Relaxed structures: V5Si3

In V5Si3, every V atom was replaced by Ti, Nb or Ta. Each began in the structure of V5Si3, and the atoms and the lattice relaxed within its symmetry.

V5Si3 (P63/mcm), spin-polarized, relaxed in PBEsol (VASP):
{"group": "P6_3/mcm", "cell": {"a": 7.054, "c": 4.779}, "sites": [["Si", "6g", 0, 0.3957, 0.75], ["V", "4d", "1/3", "2/3", 0], ["V", "6g", 0, 0.2443, 0.25]]}

V5Si3 (P63/mcm), spin-polarized, relaxed in PBE (SIESTA) (doubtful):
{"group": "P6_3/mcm", "cell": {"a": 7.133, "c": 4.84}, "sites": [["Si", "6g", 0, 0.396, 0.75], ["V", "4d", "1/3", "2/3", 0], ["V", "6g", 0, 0.2434, 0.25]]}

Ti5Si3 (P63/mcm), relaxed in PBE (SIESTA):
{"group": "P6_3/mcm", "cell": {"a": 7.483, "c": 5.139}, "sites": [["Si", "6g", 0, 0.392, 0.75], ["Ti", "4d", "1/3", "2/3", 0], ["Ti", "6g", 0, 0.2502, 0.25]]}

Ta5Si3 (P63/mcm), held on the lattice of V5Si3, relaxed in PBEsol (VASP):
{"group": "P6_3/mcm", "cell": {"a": 7.055, "c": 4.779}, "sites": [["Si", "6g", 0, 0.3988, 0.75], ["Ta", "4d", "1/3", "2/3", 0], ["Ta", "6g", 0, 0.2402, 0.25]]}

Ta5Si3 (P63/mcm), held on the lattice of V5Si3, relaxed in PBE (SIESTA):
{"group": "P6_3/mcm", "cell": {"a": 7.133, "c": 4.84}, "sites": [["Si", "6g", 0, 0.3985, 0.75], ["Ta", "4d", "1/3", "2/3", 0], ["Ta", "6g", 0, 0.2405, 0.25]]}
